Relaxed structures: TiZnIn2

In TiZnIn2, every In atom was replaced by Mg, Ga, Cd or Pb. Each began in the structure of TiZnIn2, and the atoms and the lattice relaxed within its symmetry.

TiZnIn2 (P4/mmm), relaxed in PBEsol (our DFT code):
{"group": "P4/mmm", "cell": {"a": 4.209, "c": 4.093}, "sites": [["In", "2e", 0, 0.5, 0.5], ["Ti", "1a", 0, 0, 0], ["Zn", "1c", 0.5, 0.5, 0]]}

TiZnIn2 (P4/mmm), relaxed in optB86b-vdW (VASP):
{"group": "P4/mmm", "cell": {"a": 4.245, "c": 4.121}, "sites": [["In", "2e", 0, 0.5, 0.5], ["Ti", "1a", 0, 0, 0], ["Zn", "1c", 0.5, 0.5, 0]]}

TiZnIn2 (P4/mmm), relaxed in TM (VASP):
{"group": "P4/mmm", "cell": {"a": 4.206, "c": 4.099}, "sites": [["In", "2e", 0, 0.5, 0.5], ["Ti", "1a", 0, 0, 0], ["Zn", "1c", 0.5, 0.5, 0]]}

TiZnIn2 (P4/mmm), relaxed in HSE06 (our DFT code):
{"group": "P4/mmm", "cell": {"a": 4.252, "c": 4.122}, "sites": [["In", "2e", 0, 0.5, 0.5], ["Ti", "1a", 0, 0, 0], ["Zn", "1c", 0.5, 0.5, 0]]}

TiZnIn2 (P4/mmm), relaxed in HSE03 (our DFT code):
{"group": "P4/mmm", "cell": {"a": 4.259, "c": 4.128}, "sites": [["In", "2e", 0, 0.5, 0.5], ["Ti", "1a", 0, 0, 0], ["Zn", "1c", 0.5, 0.5, 0]]}

TiZnMg2 (P4/mmm), relaxed in optB86b-vdW (VASP):
{"group": "P4/mmm", "cell": {"a": 4.066, "c": 4.305}, "sites": [["Mg", "2e", 0, 0.5, 0.5], ["Ti", "1a", 0, 0, 0], ["Zn", "1c", 0.5, 0.5, 0]]}

TiZnMg2 (P4/mmm), relaxed in r2SCAN (our DFT code):
{"group": "P4/mmm", "cell": {"a": 4.055, "c": 4.337}, "sites": [["Mg", "2e", 0, 0.5, 0.5], ["Ti", "1a", 0, 0, 0], ["Zn", "1c", 0.5, 0.5, 0]]}

TiZnMg2 (P4/mmm), relaxed in TM (VASP):
{"group": "P4/mmm", "cell": {"a": 4.026, "c": 4.308}, "sites": [["Mg", "2e", 0, 0.5, 0.5], ["Ti", "1a", 0, 0, 0], ["Zn", "1c", 0.5, 0.5, 0]]}

TiZnMg2 (P4/mmm), relaxed in HSE06 (our DFT code):
{"group": "P4/mmm", "cell": {"a": 4.05, "c": 4.381}, "sites": [["Mg", "2e", 0, 0.5, 0.5], ["Ti", "1a", 0, 0, 0], ["Zn", "1c", 0.5, 0.5, 0]]}

TiZnMg2 (P4/mmm), relaxed in HSE03 (our DFT code):
{"group": "P4/mmm", "cell": {"a": 4.058, "c": 4.38}, "sites": [["Mg", "2e", 0, 0.5, 0.5], ["Ti", "1a", 0, 0, 0], ["Zn", "1c", 0.5, 0.5, 0]]}

TiZnMg2 (P4/mmm), relaxed in WC (SIESTA):
{"group": "P4/mmm", "cell": {"a": 4.052, "c": 4.282}, "sites": [["Mg", "2e", 0, 0.5, 0.5], ["Ti", "1a", 0, 0, 0], ["Zn", "1c", 0.5, 0.5, 0]]}

TiZnGa2 (P4/mmm), relaxed in PBEsol (our DFT code):
{"group": "P4/mmm", "cell": {"a": 3.908, "c": 3.825}, "sites": [["Ga", "2e", 0, 0.5, 0.5], ["Ti", "1a", 0, 0, 0], ["Zn", "1c", 0.5, 0.5, 0]]}

TiZnGa2 (P4/mmm), relaxed in optB86b-vdW (VASP):
{"group": "P4/mmm", "cell": {"a": 3.938, "c": 3.851}, "sites": [["Ga", "2e", 0, 0.5, 0.5], ["Ti", "1a", 0, 0, 0], ["Zn", "1c", 0.5, 0.5, 0]]}

TiZnGa2 (P4/mmm), relaxed in HSE03 (our DFT code):
{"group": "P4/mmm", "cell": {"a": 3.955, "c": 3.857}, "sites": [["Ga", "2e", 0, 0.5, 0.5], ["Ti", "1a", 0, 0, 0], ["Zn", "1c", 0.5, 0.5, 0]]}

TiZnCd2 (P4/mmm), relaxed in optB86b-vdW (VASP):
{"group": "P4/mmm", "cell": {"a": 4.113, "c": 4.254}, "sites": [["Cd", "2e", 0, 0.5, 0.5], ["Ti", "1a", 0, 0, 0], ["Zn", "1c", 0.5, 0.5, 0]]}

TiZnCd2 (P4/mmm), relaxed in r2SCAN (our DFT code):
{"group": "P4/mmm", "cell": {"a": 4.103, "c": 4.265}, "sites": [["Cd", "2e", 0, 0.5, 0.5], ["Ti", "1a", 0, 0, 0], ["Zn", "1c", 0.5, 0.5, 0]]}

TiZnCd2 (P4/mmm), relaxed in TM (VASP):
{"group": "P4/mmm", "cell": {"a": 4.077, "c": 4.226}, "sites": [["Cd", "2e", 0, 0.5, 0.5], ["Ti", "1a", 0, 0, 0], ["Zn", "1c", 0.5, 0.5, 0]]}

TiZnCd2 (P4/mmm), relaxed in HSE06 (our DFT code):
{"group": "P4/mmm", "cell": {"a": 4.117, "c": 4.299}, "sites": [["Cd", "2e", 0, 0.5, 0.5], ["Ti", "1a", 0, 0, 0], ["Zn", "1c", 0.5, 0.5, 0]]}

TiZnCd2 (P4/mmm), relaxed in HSE03 (our DFT code):
{"group": "P4/mmm", "cell": {"a": 4.125, "c": 4.3}, "sites": [["Cd", "2e", 0, 0.5, 0.5], ["Ti", "1a", 0, 0, 0], ["Zn", "1c", 0.5, 0.5, 0]]}

TiZnCd2 (P4/mmm), relaxed in WC (SIESTA):
{"group": "P4/mmm", "cell": {"a": 4.092, "c": 4.178}, "sites": [["Cd", "2e", 0, 0.5, 0.5], ["Ti", "1a", 0, 0, 0], ["Zn", "1c", 0.5, 0.5, 0]]}

TiZnPb2 (P4/mmm), relaxed in optB86b-vdW (VASP):
{"group": "P4/mmm", "cell": {"a": 5.204, "c": 3.245}, "sites": [["Pb", "2e", 0, 0.5, 0.5], ["Ti", "1a", 0, 0, 0], ["Zn", "1c", 0.5, 0.5, 0]]}

TiZnPb2 (P4/mmm), relaxed in r2SCAN (our DFT code):
{"group": "P4/mmm", "cell": {"a": 5.22, "c": 3.222}, "sites": [["Pb", "2e", 0, 0.5, 0.5], ["Ti", "1a", 0, 0, 0], ["Zn", "1c", 0.5, 0.5, 0]]}

TiZnPb2 (P4/mmm), relaxed in TM (VASP):
{"group": "P4/mmm", "cell": {"a": 5.13, "c": 3.228}, "sites": [["Pb", "2e", 0, 0.5, 0.5], ["Ti", "1a", 0, 0, 0], ["Zn", "1c", 0.5, 0.5, 0]]}

TiZnPb2 (P4/mmm), relaxed in HSE06 (our DFT code):
{"group": "P4/mmm", "cell": {"a": 5.236, "c": 3.205}, "sites": [["Pb", "2e", 0, 0.5, 0.5], ["Ti", "1a", 0, 0, 0], ["Zn", "1c", 0.5, 0.5, 0]]}

TiZnPb2 (P4/mmm), relaxed in HSE03 (our DFT code):
{"group": "P4/mmm", "cell": {"a": 5.243, "c": 3.212}, "sites": [["Pb", "2e", 0, 0.5, 0.5], ["Ti", "1a", 0, 0, 0], ["Zn", "1c", 0.5, 0.5, 0]]}

TiZnPb2 (P4/mmm), relaxed in WC (SIESTA):
{"group": "P4/mmm", "cell": {"a": 5.163, "c": 3.236}, "sites": [["Pb", "2e", 0, 0.5, 0.5], ["Ti", "1a", 0, 0, 0], ["Zn", "1c", 0.5, 0.5, 0]]}

TiZnCd2 (P4/mmm), held on the lattice of TiZnIn2, spin-polarized, relaxed in PBEsol (our DFT code):
{"group": "P4/mmm", "cell": {"a": 4.209, "c": 4.093}, "sites": [["Cd", "2e", 0, 0.5, 0.5], ["Ti", "1a", 0, 0, 0], ["Zn", "1c", 0.5, 0.5, 0]]}

TiZnCd2 (P4/mmm), held on the lattice of TiZnIn2, spin-polarized, relaxed in optB86b-vdW (VASP):
{"group": "P4/mmm", "cell": {"a": 4.245, "c": 4.121}, "sites": [["Cd", "2e", 0, 0.5, 0.5], ["Ti", "1a", 0, 0, 0], ["Zn", "1c", 0.5, 0.5, 0]]}

TiZnCd2 (P4/mmm), held on the lattice of TiZnIn2, spin-polarized, relaxed in r2SCAN (our DFT code) (doubtful):
{"group": "P4/mmm", "cell": {"a": 4.24, "c": 4.126}, "sites": [["Cd", "2e", 0, 0.5, 0.5], ["Ti", "1a", 0, 0, 0], ["Zn", "1c", 0.5, 0.5, 0]]}

TiZnCd2 (P4/mmm), held on the lattice of TiZnIn2, spin-polarized, relaxed in TM (VASP):
{"group": "P4/mmm", "cell": {"a": 4.206, "c": 4.1}, "sites": [["Cd", "2e", 0, 0.5, 0.5], ["Ti", "1a", 0, 0, 0], ["Zn", "1c", 0.5, 0.5, 0]]}

TiZnCd2 (P4/mmm), held on the lattice of TiZnIn2, spin-polarized, relaxed in HSE06 (our DFT code) (doubtful):
{"group": "P4/mmm", "cell": {"a": 4.252, "c": 4.122}, "sites": [["Cd", "2e", 0, 0.5, 0.5], ["Ti", "1a", 0, 0, 0], ["Zn", "1c", 0.5, 0.5, 0]]}

TiZnCd2 (P4/mmm), held on the lattice of TiZnIn2, spin-polarized, relaxed in HSE03 (our DFT code) (doubtful):
{"group": "P4/mmm", "cell": {"a": 4.259, "c": 4.128}, "sites": [["Cd", "2e", 0, 0.5, 0.5], ["Ti", "1a", 0, 0, 0], ["Zn", "1c", 0.5, 0.5, 0]]}

TiZnCd2 (P4/mmm), held on the lattice of TiZnIn2, spin-polarized, relaxed in WC (SIESTA):
{"group": "P4/mmm", "cell": {"a": 4.219, "c": 4.106}, "sites": [["Cd", "2e", 0, 0.5, 0.5], ["Ti", "1a", 0, 0, 0], ["Zn", "1c", 0.5, 0.5, 0]]}
